Crystal record: Ta3NbSe8 (Imm2)

This crystal was modelled from TaSe2 (P63/mmc) by replacing 25% of the Ta by Nb in an ordered pattern.

Method
VASP relaxed the cell in r2SCAN+D3(BJ), with PBE PAW potentials (Se, Nb_sv, Ta_pv), a 450 eV cutoff, Gaussian smearing of 0.1 eV. A copy was also relaxed with rev-vdW-DF2 (VASP).

Computing times, on virtual CPUs of a shared Intel Xeon server
Method | k-points | One run
r2SCAN+D3(BJ) (VASP) | 9×9×9 | 3.4 min on 16 CPUs
rev-vdW-DF2 (VASP) | 9×9×9 | 2.6 min on 12 CPUs
One run is the wall time to compute the 12-atom cell from scratch, at fixed geometry with those k-points, plus any analysis of its bands, orbitals and charges, which differs between methods.

The density of states is a broadened average over interpolated bands, and can be 20% or more from the value at the Fermi level itself.

Structure
Orthorhombic, Imm2 (No. 44), with a = 3.449 Å, b = 25.901 Å, c = 5.987 Å
Se 4d (0, 0.3141, 0.335), 4d (0, 0.1859, 0.335), 4d (0, 0.0653, 0.666), 4d (0, 0.4371, 0.664)
Nb 2b (0, 1/2, 0.322)
Ta 2a (0, 0, 0.343), 4d (0, 1/4, 0.668)

Properties
Property | r2SCAN+D3(BJ) | rev-vdW-DF2
Volume per atom (Å³) | 22.28 | 22.22
Density of states within 0.4 eV of E_F (states/eV per atom) | 0.62 | 0.68

It has no band gap in r2SCAN+D3(BJ), and the states at the Fermi level are mainly Ta d and Nb d.